Relaxed structures: In2GaBSb4

In In2GaBSb4, one In atom in 8 was replaced by Cd or Pb. All runs used one cell of 32 atoms, in which the atoms and the lattice relaxed.

Cd substituting for In in In2GaBSb4 (Pmm2), 1 in 8, relaxed in r2SCAN:
32
Lattice="8.4827 0.002 -6.3086 -8.4827 0.002 -6.3086 0 8.5779 6.3058" pbc="T T T"
Sb 2.135 0.005 -7.91
Sb -2.121 4.29 -7.486
Sb 2.143 4.296 -7.478
Ga -4.248 0.021 -6.347
Ga 0.007 0.021 -6.347
B -4.257 4.282 -6.259
B 0.016 4.282 -6.259
B 4.26 4.308 -6.229
Sb -4.191 2.362 -4.976
Sb -0.051 2.362 -4.976
Sb 4.228 2.36 -4.951
Sb -0.004 6.21 -4.956
In -6.313 2.311 -3.153
In 2.072 2.311 -3.153
Cd -2.121 2.327 -3.134
In 6.362 2.293 -3.14
In -2.121 6.21 -3.127
In -6.36 6.274 -3.147
In 2.119 6.274 -3.147
In 6.362 6.305 -3.122
Sb -2.121 0.047 -1.602
Sb 2.106 0.003 -1.602
Sb -2.121 8.553 -1.613
Sb 2.099 4.294 -1.169
Sb -2.121 4.241 -1.141
Ga 4.261 8.567 -0.031
B -0.018 4.306 0.079
Sb 0.013 2.358 1.357
Sb -4.237 6.243 1.359
Sb -0.004 6.243 1.359
Sb 4.245 6.208 1.352
Ga -0.02 8.565 6.278

Cd substituting for In in In2GaBSb4 (Pmm2), 1 in 8, relaxed in PBEsol:
32
Lattice="8.4046 0.002 -6.2822 -8.4046 0.002 -6.2822 0 8.525 6.2794" pbc="T T T"
Sb 2.115 0.006 -7.889
Sb -2.101 4.262 -7.436
Sb 2.122 4.269 -7.427
Ga -4.208 0.02 -6.316
Ga 0.006 0.02 -6.316
B -4.217 4.257 -6.238
B 0.014 4.257 -6.238
B 4.218 4.28 -6.206
Sb -4.143 2.355 -4.958
Sb -0.059 2.355 -4.958
Sb 4.187 2.351 -4.937
Sb -0.006 6.166 -4.943
In -6.252 2.31 -3.138
Cd -2.101 2.333 -3.118
In 2.05 2.31 -3.138
In 6.303 2.289 -3.124
In -6.301 6.222 -3.13
In -2.101 6.152 -3.11
In 2.098 6.222 -3.13
In 6.303 6.254 -3.103
Sb 2.087 0.004 -1.607
Sb -2.101 0.057 -1.616
Sb -2.101 8.495 -1.619
Sb -2.101 4.207 -1.118
Sb 2.08 4.267 -1.144
Ga 4.224 8.514 -0.029
B -0.016 4.278 0.076
Sb 0.015 2.349 1.345
Sb -4.197 6.197 1.348
Sb -0.005 6.197 1.348
Sb 4.208 6.164 1.339
Ga -0.022 8.512 6.253

Pb substituting for In in In2GaBSb4 (Pmm2), 1 in 8, relaxed in r2SCAN:
32
Lattice="8.6953 -0.0011 -6.2353 -8.6953 -0.0011 -6.2353 0 8.6072 6.2368" pbc="T T T"
Sb -2.174 0.006 -7.826
Sb -2.174 4.307 -7.354
Sb 2.168 4.306 -7.348
Ga 4.323 0.001 -6.257
B -4.329 4.318 -6.201
B -0.019 4.318 -6.201
B 4.315 4.295 -6.187
Sb -4.41 2.365 -4.941
Sb 0.063 2.365 -4.941
Sb 4.344 2.37 -4.883
Sb 0.006 6.232 -4.882
In -6.534 2.335 -3.097
Pb -2.174 2.34 -3.105
In 2.187 2.335 -3.097
In 6.521 2.341 -3.119
In -6.521 6.27 -3.112
In -2.174 6.292 -3.135
In 2.174 6.27 -3.112
In 6.521 6.256 -3.138
Sb 2.179 8.602 -1.583
Sb 6.521 8.54 -1.522
Sb 2.18 4.307 -1.113
Sb -2.174 4.391 -1.056
Ga -4.344 8.577 -0.069
Ga -0.004 8.577 -0.069
Ga 0.025 0.002 -0.021
B 0.033 4.296 0.049
Sb -4.356 6.233 1.347
Sb 0.008 6.233 1.347
Sb 0.004 2.371 1.352
Sb 4.342 6.233 1.353
Sb 2.168 8.603 4.653

Pb substituting for In in In2GaBSb4 (Pmm2), 1 in 8, relaxed in PBEsol:
32
Lattice="8.6359 -0.0018 -6.1984 -8.6359 -0.0018 -6.1984 0 8.5505 6.2008" pbc="T T T"
Sb -2.159 0.01 -7.794
Sb -2.159 4.284 -7.286
Sb 2.148 4.272 -7.277
Ga 4.294 -0.001 -6.221
B -4.299 4.288 -6.166
B -0.019 4.288 -6.166
B 4.286 4.264 -6.15
Sb -4.385 2.353 -4.919
Sb 0.067 2.353 -4.919
Sb 4.314 2.359 -4.859
Sb 0.006 6.182 -4.858
In -6.49 2.333 -3.076
Pb -2.159 2.347 -3.084
In 2.172 2.333 -3.076
In 6.477 2.348 -3.099
In -6.478 6.207 -3.092
In -2.159 6.238 -3.114
In 2.16 6.207 -3.092
In 6.477 6.204 -3.121
Sb 2.166 8.54 -1.587
Sb 6.477 8.484 -1.524
Sb 2.17 4.274 -1.078
Sb -2.159 4.376 -1.018
Ga -4.316 8.519 -0.072
Ga -0.002 8.519 -0.072
Ga 0.024 0.001 -0.023
B 0.031 4.265 0.048
Sb 0.003 2.36 1.34
Sb -4.326 6.183 1.332
Sb 0.008 6.183 1.332
Sb 4.312 6.184 1.341
Sb 2.152 8.542 4.612
